Tetragonal CsRbNiH4 from first principles

This crystal was built from Rb2PdH4 (I4/mmm) by replacing 50% of the Rb by Cs in an ordered pattern, then replacing Pd by Ni.

How was it computed?
We optimised the atoms and lattice with plane-wave HSE06 in our DFT code, keeping the symmetry. For comparison we relaxed it with r2SCAN (our DFT code) and the machine-learned potential PET-OMat-S.

Computing times, on virtual CPUs of a shared AMD EPYC server
Method | k-points | One run
HSE06 (our DFT code) | 6×6×6 | 65 s on 2 CPUs
HSE06 (VASP) | 3×3×3 | not given
r2SCAN (our DFT code) | 6×6×6 | 30 s on 1 CPU
mBJ (VASP) | 6×6×6 | not given
mTASK (VASP) | 6×6×6 | not given
B1WC (VASP) | 3×3×3 | not given
HSE06+BSE (VASP) | 6×6×6 | not given
PET-OMat-S | n/a | under 1 s on 1 CPU
PBEsol+DMFT (w2dynamics) | 8×8×8 | not given
One run is the wall time to compute the 7-atom cell from scratch, at fixed geometry with those k-points, plus any analysis of its bands, orbitals and charges, which differs between methods. Semilocal runs correct the energies, forces and stresses of HSE06 (VASP) for a coarse k-mesh, and a single run's time leaves them out. The time of a method with +BSE in its name includes its semilocal bands and screening, but not the run whose gap it borrows. DMFT's k-points and times are for primitive cells, which can have fewer atoms, and one run covers its bands and all the iterations of its loop.

The properties listed below are for a state with no moment on Ni.

Where are the atoms?
data_CsRbNiH4
_symmetry_space_group_name_H-M 'I-4m2'
_symmetry_Int_Tables_number 119
_cell_length_a 6.153
_cell_length_b 6.153
_cell_length_c 8.13
_cell_angle_alpha 90
_cell_angle_beta 90
_cell_angle_gamma 90
loop_
_atom_site_label
_atom_site_fract_x
_atom_site_fract_y
_atom_site_fract_z
H1 0.1766 0.1766 0
Cs1 0 0.5 0.25
Rb1 0.5 0 0.25
Ni1 0 0 0

Cs has 8 H at 3.04 Å; Rb has 8 H at 3.04 Å; Ni has 4 H at 1.54 Å.

What does the calculation predict?
Property | HSE06 | r2SCAN | PET-OMat-S
Band gap (eV) | 2.81 | 1.42 | n/a
Formation energy (eV/atom) | −0.265 | −0.240 | −0.176
Volume per atom (Å³) | 21.99 | 21.59 | 21.94
Bulk modulus (GPa) | n/a | n/a | 13
Harmonic-mean electron mass (m_e) | 0.659 | 0.628 | n/a
Shear modulus (GPa) | n/a | n/a | 6

In HSE06 the gap is indirect. Dynamical mean-field theory (PBEsol+DMFT in w2dynamics; U = 8.5 eV and J = 0.93 eV on Ni d) describes the paramagnet at 600 K. Such results depend on U and J, and a gap is typically 0.6 eV off. The paramagnet is an insulator, whose states are 94% Ni d just below the gap and 9% just above. It has a gap of about 1.4 eV and no large unscreened d moment. Excitons were added by the Bethe-Salpeter equation (HSE06+BSE, in VASP), on r2SCAN bands moved rigidly to the gap of HSE06. In tests, such excitons' binding energies lay 10 to 90% above those of published calculations. The ions are held still. In a polar crystal their screening weakens the real binding, at times severalfold if it is well under 1 eV. HSE06's gap is often 1 to 3 eV too narrow in a wide-gap crystal, and about 1 eV in a thin film, which puts the excitons too low by as much, and an index up to 15% too high. In HSE06+BSE, the lowest direct exciton's binding energy is 2.23 eV and the lowest bright exciton's energy is 1.59 eV. The binding energy counts from the smallest direct gap, and that exciton is dark or weak.

What is known of its stability?
At 0 K, PBEsol in our DFT code finds no imaginary vibration at the zone centre.